La2RhPdB2N2 (C222)

This crystal was modelled from La2RhNiB2N2 (P-4m2) by replacing Ni by Pd, then rearranging the Pd and Rh atoms into a pattern of space group C222.

Method
r2SCAN: meta-GGA DFT (our DFT code), gave the structure
HSE06: hybrid DFT (our DFT code), at the r2SCAN geometry
PBEsol: plane-wave DFT (our DFT code), relaxed for itself
PET-OMat-S: machine-learned potential, relaxed for itself

Computing times, on virtual CPUs of a shared AMD EPYC server
Method | k-points | One run
r2SCAN (our DFT code) | 6×4×6 | 2.5 min on 2 CPUs
r2SCAN (VASP) | 6×4×6 | not given
PBEsol (our DFT code) | 6×4×6 | 3.1 min on 1 CPU
r2SCAN+D3(BJ)-ATM (our DFT code) | 6×4×6 | 99 s on 2 CPUs
HSE06 (our DFT code) | 6×4×6 | 2.3 min on 12 CPUs
PET-OMat-S | n/a | under 1 s on 1 CPU
One run is the wall time to compute the 24-atom cell from scratch, at fixed geometry with those k-points, plus any analysis of its bands, orbitals and charges, which differs between methods.

HSE06 tends to make a metal's bands too wide and its moments too large, so a GGA is often nearer to measurement. The density of states is a broadened average over interpolated bands, and can be 20% or more from the value at the Fermi level itself. The k-mesh alone can make changes of about 3% in the density of states, so its trend here is hardly resolved.

Structure
data_La2RhPdB2N2
_symmetry_space_group_name_H-M 'C222'
_symmetry_Int_Tables_number 21
_cell_length_a 5.475
_cell_length_b 16.423
_cell_length_c 7.597
_cell_angle_alpha 90
_cell_angle_beta 90
_cell_angle_gamma 90
loop_
_atom_site_label
_atom_site_fract_x
_atom_site_fract_y
_atom_site_fract_z
B1 0.25 0.25 0.1519
B2 0.2687 0.5834 0.1518
N1 0.25 0.25 0.3414
N2 0.2487 0.0834 0.6591
Pd1 0 0.3343 0
Rh1 0 0 0
Rh2 0 0.1677 0
Pd2 0 0.5 0
La1 0.25 0.25 0.6706
La2 0.2508 0.0833 0.3297

Properties
Method | Formation energy (eV/atom) | Volume per atom (Å³) | Bulk modulus (GPa) | Density of states within 0.4 eV of E_F (states/eV per atom)
r2SCAN | −1.195 | 14.23 | n/a | 0.30
HSE06 | n/a | n/a | n/a | 0.24
PBEsol | −1.144 | 13.86 | n/a | 0.31
PET-OMat-S | −1.101 | 14.36 | 148 | n/a

It has no band gap in r2SCAN. It has none in HSE06 either.

Stability
At 0 K, PET-OMat-S finds no imaginary vibration in a supercell of 48 atoms.